Crystal record: ErV2 (P6/mmm)

ErV2 was built from UV2 (P6/mmm) by replacing U by Er.

Method
Structure relaxed by PBEsol in our DFT code. Relaxed separately: the hybrid HSE06 (our DFT code).

Computing times, on virtual CPUs of a shared AMD EPYC server
Method | k-points | One run
PBEsol (our DFT code) | 9×9×15 | 63 s on 1 CPU
r2SCAN (VASP) | 9×9×15 | not given
MS-PBEl (VASP) | 9×9×15 | not given
HISS (our DFT code) | 7×7×12 | 84 s on 16 CPUs
HSE06 (our DFT code) | 7×7×12 | 2.2 min on 8 CPUs
PBEsol+DMFT (w2dynamics) | 22×16×16 | not given
One run is the wall time to compute the 3-atom cell from scratch, at fixed geometry with those k-points, plus any analysis of its bands, orbitals and charges, which differs between methods. DMFT's k-points and times are for primitive cells, which can have fewer atoms, and one run covers its bands and all the iterations of its loop.

A machine-learned potential finds that this structure, once disturbed, distorts and gains at least 112 meV per atom. PBEsol: Without U the 4f levels lie too near the Fermi level. HSE06: An open 4f shell can settle in one of several states, which need not be the lowest. HSE06 tends to make a metal's bands too wide and its moments too large, so a GGA is often nearer to measurement. Bulk ErV2 was computed with parallel spins. At its relaxed geometry under PBEsol, the lower of two antiparallel starts ends about 35 meV per magnetic atom higher, and no other order was tried.

Structure
The crystal is hexagonal (P6/mmm). Its primitive cell in JSON:
{"lattice_angstrom": [[4.5286, 0.0, 0.0], [-2.2643, 3.9219, 0.0], [0.0, 0.0, 2.8819]], "species": ["V", "V", "Er"], "fractional": [[0.3333, 0.6667, 0.5], [0.6667, 0.3333, 0.5], [0.0, 0.0, 0.0]]}

Properties
Method | Formation energy (eV/atom) | Spin moment per atom (μB) | Volume per atom (Å³) | Bulk modulus (GPa)
PBEsol | 0.475 | 0.87 | 17.06 | 104
HSE06 | n/a | 1.00 | 18.00 | n/a

It has no band gap in PBEsol, and the states at the Fermi level are mainly Er f and V d. It has none in HISS or HSE06 either. Dynamical mean-field theory (PBEsol+DMFT in w2dynamics; U = 4.9 eV and J = 0.64 eV on V d; no 4f states) describes the paramagnet at 600 K. Such results depend on U and J. The paramagnet is a Fermi liquid. It has a mass enhancement of 1.4 and no large unscreened d moment.

Stability
At 0 K, PBEsol finds it unstable, with imaginary vibration at the zone centre (down to 56i cm⁻¹). In PBEsol it is unstable against its elements.